ReAuZn2 (P4/mmm)

ReAuZn2 was modelled from MnAuZn2 (P4/mmm; itself made from MnZn by substitution) by replacing Mn by Re.

Method
The geometry is from PBEsol (VASP, 500 eV cutoff) under symmetry constraints. Values from the machine-learned potential PET-OMat-S follow a separate relaxation.

Computing times, on virtual CPUs of a shared server
Method | k-points | One run
PBEsol (VASP) | 13×13×5 | 49 s on 1 CPU
r2SCAN+rVV10 (VASP) | 13×13×5 | 4.4 min on 2 CPUs
PET-OMat-S | n/a | under 1 s on 1 CPU
One run is the wall time to compute the 4-atom cell from scratch, at fixed geometry with those k-points, plus any analysis of its bands, orbitals and charges, which differs between methods.

A machine-learned potential finds that this structure, once disturbed, distorts and gains at least 16 meV per atom. The density of states is a broadened average over interpolated bands, and can be 20% or more from the value at the Fermi level itself. The Fermi velocity is from interpolated bands, which at times puts it 10 to 20% too low.

Properties
Property | PBEsol | PET-OMat-S
Formation energy (eV/atom) | 0.107 | 0.102
Volume per atom (Å³) | 14.61 | 15.29
Bulk modulus (GPa) | n/a | 152
Density of states at E_F (states/eV per atom) | 0.57 | n/a
Mean Fermi velocity (10⁵ m/s) | 4.5 | n/a

It has no band gap in PBEsol, and the states at the Fermi level are mainly Re d.

Stability
At 0 K, PET-OMat-S finds it unstable, with imaginary vibration in a supercell of 64 atoms (down to 101i cm⁻¹). In PBEsol it is unstable against its elements.

Structure
data_ReAuZn2
_symmetry_space_group_name_H-M 'P4/mmm'
_symmetry_Int_Tables_number 123
_cell_length_a 2.697
_cell_length_b 2.697
_cell_length_c 8.04
_cell_angle_alpha 90
_cell_angle_beta 90
_cell_angle_gamma 90
loop_
_atom_site_label
_atom_site_fract_x
_atom_site_fract_y
_atom_site_fract_z
Re1 0 0 0
Zn1 0.5 0.5 0.2434
Au1 0 0 0.5